Computed properties of CaMgPt4 (F-43m)

CaMgPt4 was built from CaMgNi4 (F-43m) by replacing Ni by Pt.

VASP relaxed the cell in PBEsol, with PBE PAW potentials (Mg, Ca_sv, Pt), a 450 eV cutoff, Gaussian smearing of 0.1 eV. That geometry also served for the hybrid HSE06 (VASP) and r2SCAN (GPAW). A copy was also relaxed with the machine-learned potential SevenNet-0.

Computing times, on virtual CPUs of a shared Intel Xeon server
Method | k-points | One run
PBEsol (VASP) | 10×10×10 | not given
r2SCAN (GPAW) | 10×10×10 | 2.3 min on 8 CPUs
r2SCAN-L (VASP) | 10×10×10 | not given
HSE06 (VASP) | 8×8×8 | not given
SevenNet-0 | n/a | under 1 s on 1 CPU
One run is the wall time to compute the 6-atom cell from scratch, at fixed geometry with those k-points, plus any analysis of its bands, orbitals and charges, which differs between methods. HSE06 (VASP) takes its exact exchange from every second k-point along each axis.

HSE06 tends to make a metal's bands too wide and its moments too large, so a GGA is often nearer to measurement. The density of states is a broadened average over interpolated bands, and can be 20% or more from the value at the Fermi level itself.

data_CaMgPt4
_symmetry_space_group_name_H-M 'F-43m'
_symmetry_Int_Tables_number 216
_cell_length_a 7.509
_cell_length_b 7.509
_cell_length_c 7.509
_cell_angle_alpha 90
_cell_angle_beta 90
_cell_angle_gamma 90
loop_
_atom_site_label
_atom_site_fract_x
_atom_site_fract_y
_atom_site_fract_z
Mg1 0.25 0.25 0.25
Ca1 0 0 0
Pt1 0.1247 0.1247 0.6247

At 0 K, SevenNet-0 finds no imaginary vibration in a supercell of 48 atoms.

Property | Method and value
Formation energy (eV/atom) | PBEsol gives −0.732, SevenNet-0 gives −0.783
Volume per atom (Å³) | PBEsol gives 17.64, SevenNet-0 gives 18.34
Bulk modulus (GPa) | SevenNet-0 gives 153
Density of states at E_F (states/eV per atom) | PBEsol gives 0.82, HSE06 gives 0.51, r2SCAN gives 0.75

It has no band gap in PBEsol, and the states at the Fermi level are mainly Pt d. It has none in HSE06 either.